Relaxed structures: Sn3GeO8

Biaxial strain was applied to Sn3GeO8 in the (110) plane. Positive strain is tensile. The atoms and the rest of the lattice relaxed, so that the only stress is the imposed one.

Sn3GeO8 (P-4m2), -2% biaxial strain in the (110) plane, relaxed in r2SCAN:
{"group": "C222", "cell": {"a": 5.45, "b": 5.687, "c": 9.747}, "sites": [["Ge", "2a", 0, 0, 0], ["O", "4i", 0, 0, 0.1883], ["O", "4j", 0, 0.5, 0.2879], ["O", "4k", 0.25, 0.25, 0.5493], ["O", "4k", 0.25, 0.25, 0.972], ["Sn", "2c", 0, 0.5, 0.5], ["Sn", "4k", 0.25, 0.25, 0.7624]]}

Sn3GeO8 (P-4m2), -2% biaxial strain in the (110) plane, relaxed in PBEsol:
{"group": "C222", "cell": {"a": 5.468, "b": 5.709, "c": 9.794}, "sites": [["Ge", "2a", 0, 0, 0], ["O", "4i", 0, 0, 0.1882], ["O", "4j", 0, 0.5, 0.2887], ["O", "4k", 0.25, 0.25, 0.55], ["O", "4k", 0.25, 0.25, 0.971], ["Sn", "2c", 0, 0.5, 0.5], ["Sn", "4k", 0.25, 0.25, 0.7622]]}

Sn3GeO8 (P-4m2), -2% biaxial strain in the (110) plane, relaxed in r2SCAN+D3(BJ)-ATM:
{"group": "C222", "cell": {"a": 5.442, "b": 5.679, "c": 9.726}, "sites": [["Ge", "2a", 0, 0, 0], ["O", "4i", 0, 0, 0.1886], ["O", "4j", 0, 0.5, 0.2876], ["O", "4k", 0.25, 0.25, 0.5491], ["O", "4k", 0.25, 0.25, 0.9723], ["Sn", "2c", 0, 0.5, 0.5], ["Sn", "4k", 0.25, 0.25, 0.7625]]}

Sn3GeO8 (P-4m2), -1% biaxial strain in the (110) plane, relaxed in r2SCAN:
{"group": "C222", "cell": {"a": 5.505, "b": 5.624, "c": 9.847}, "sites": [["Ge", "2a", 0, 0, 0], ["O", "4i", 0, 0, 0.1872], ["O", "4j", 0, 0.5, 0.2889], ["O", "4k", 0.25, 0.25, 0.5504], ["O", "4k", 0.25, 0.25, 0.9707], ["Sn", "2c", 0, 0.5, 0.5], ["Sn", "4k", 0.25, 0.25, 0.7625]]}

Sn3GeO8 (P-4m2), -1% biaxial strain in the (110) plane, relaxed in PBEsol:
{"group": "C222", "cell": {"a": 5.524, "b": 5.645, "c": 9.894}, "sites": [["Ge", "2a", 0, 0, 0], ["O", "4i", 0, 0, 0.187], ["O", "4j", 0, 0.5, 0.2898], ["O", "4k", 0.25, 0.25, 0.5511], ["O", "4k", 0.25, 0.25, 0.9698], ["Sn", "2c", 0, 0.5, 0.5], ["Sn", "4k", 0.25, 0.25, 0.7622]]}

Sn3GeO8 (P-4m2), -1% biaxial strain in the (110) plane, relaxed in r2SCAN+D3(BJ)-ATM:
{"group": "C222", "cell": {"a": 5.497, "b": 5.616, "c": 9.825}, "sites": [["Ge", "2a", 0, 0, 0], ["O", "4i", 0, 0, 0.1874], ["O", "4j", 0, 0.5, 0.2887], ["O", "4k", 0.25, 0.25, 0.5502], ["O", "4k", 0.25, 0.25, 0.9711], ["Sn", "2c", 0, 0.5, 0.5], ["Sn", "4k", 0.25, 0.25, 0.7625]]}

Sn3GeO8 (P-4m2), +1% biaxial strain in the (110) plane, relaxed in r2SCAN:
{"group": "C222", "cell": {"a": 5.498, "b": 5.617, "c": 10.046}, "sites": [["Ge", "2a", 0, 0, 0], ["O", "4i", 0, 0, 0.1849], ["O", "4j", 0, 0.5, 0.291], ["O", "4k", 0.25, 0.25, 0.0316], ["O", "4k", 0.25, 0.25, 0.4474], ["Sn", "2c", 0, 0.5, 0.5], ["Sn", "4k", 0.25, 0.25, 0.2374]]}

Sn3GeO8 (P-4m2), +1% biaxial strain in the (110) plane, relaxed in PBEsol:
{"group": "C222", "cell": {"a": 5.516, "b": 5.636, "c": 10.094}, "sites": [["Ge", "2a", 0, 0, 0], ["O", "4i", 0, 0, 0.1847], ["O", "4j", 0, 0.5, 0.2919], ["O", "4k", 0.25, 0.25, 0.0326], ["O", "4k", 0.25, 0.25, 0.4467], ["Sn", "2c", 0, 0.5, 0.5], ["Sn", "4k", 0.25, 0.25, 0.2377]]}

Sn3GeO8 (P-4m2), +1% biaxial strain in the (110) plane, relaxed in r2SCAN+D3(BJ)-ATM:
{"group": "C222", "cell": {"a": 5.49, "b": 5.608, "c": 10.024}, "sites": [["Ge", "2a", 0, 0, 0], ["O", "4i", 0, 0, 0.1851], ["O", "4j", 0, 0.5, 0.2907], ["O", "4k", 0.25, 0.25, 0.0313], ["O", "4k", 0.25, 0.25, 0.4476], ["Sn", "2c", 0, 0.5, 0.5], ["Sn", "4k", 0.25, 0.25, 0.2374]]}

Sn3GeO8 (P-4m2), +2% biaxial strain in the (110) plane, relaxed in r2SCAN:
{"group": "C222", "cell": {"a": 5.437, "b": 5.672, "c": 10.145}, "sites": [["Ge", "2a", 0, 0, 0], ["O", "4i", 0, 0, 0.1838], ["O", "4j", 0, 0.5, 0.2919], ["O", "4k", 0.25, 0.25, 0.0328], ["O", "4k", 0.25, 0.25, 0.4464], ["Sn", "2c", 0, 0.5, 0.5], ["Sn", "4k", 0.25, 0.25, 0.2373]]}

Sn3GeO8 (P-4m2), +2% biaxial strain in the (110) plane, relaxed in PBEsol:
{"group": "C222", "cell": {"a": 5.452, "b": 5.691, "c": 10.194}, "sites": [["Ge", "2a", 0, 0, 0], ["O", "4i", 0, 0, 0.1836], ["O", "4j", 0, 0.5, 0.2928], ["O", "4k", 0.25, 0.25, 0.0338], ["O", "4k", 0.25, 0.25, 0.4457], ["Sn", "2c", 0, 0.5, 0.5], ["Sn", "4k", 0.25, 0.25, 0.2376]]}

Sn3GeO8 (P-4m2), +2% biaxial strain in the (110) plane, relaxed in r2SCAN+D3(BJ)-ATM:
{"group": "C222", "cell": {"a": 5.428, "b": 5.664, "c": 10.123}, "sites": [["Ge", "2a", 0, 0, 0], ["O", "4i", 0, 0, 0.184], ["O", "4j", 0, 0.5, 0.2917], ["O", "4k", 0.25, 0.25, 0.0324], ["O", "4k", 0.25, 0.25, 0.4466], ["Sn", "2c", 0, 0.5, 0.5], ["Sn", "4k", 0.25, 0.25, 0.2373]]}

Sn3GeO8 (P-4m2), +2% biaxial strain in the (110) plane, other dimensions held, relaxed in r2SCAN:
{"group": "C222", "cell": {"a": 5.561, "b": 5.672, "c": 10.145}, "sites": [["Ge", "2a", 0, 0, 0], ["O", "4i", 0, 0, 0.1839], ["O", "4j", 0, 0.5, 0.292], ["O", "4k", 0.25, 0.25, 0.0334], ["O", "4k", 0.25, 0.25, 0.4466], ["Sn", "2c", 0, 0.5, 0.5], ["Sn", "4k", 0.25, 0.25, 0.2376]]}

Sn3GeO8 (P-4m2), +2% biaxial strain in the (110) plane, other dimensions held, relaxed in PBEsol:
{"group": "C222", "cell": {"a": 5.58, "b": 5.691, "c": 10.194}, "sites": [["Ge", "2a", 0, 0, 0], ["O", "4i", 0, 0, 0.1837], ["O", "4j", 0, 0.5, 0.2929], ["O", "4k", 0.25, 0.25, 0.0344], ["O", "4k", 0.25, 0.25, 0.4459], ["Sn", "2c", 0, 0.5, 0.5], ["Sn", "4k", 0.25, 0.25, 0.2379]]}

Sn3GeO8 (P-4m2), +2% biaxial strain in the (110) plane, other dimensions held, relaxed in r2SCAN+D3(BJ)-ATM:
{"group": "C222", "cell": {"a": 5.553, "b": 5.664, "c": 10.123}, "sites": [["Ge", "2a", 0, 0, 0], ["O", "4i", 0, 0, 0.1841], ["O", "4j", 0, 0.5, 0.2918], ["O", "4k", 0.25, 0.25, 0.0331], ["O", "4k", 0.25, 0.25, 0.4468], ["Sn", "2c", 0, 0.5, 0.5], ["Sn", "4k", 0.25, 0.25, 0.2376]]}
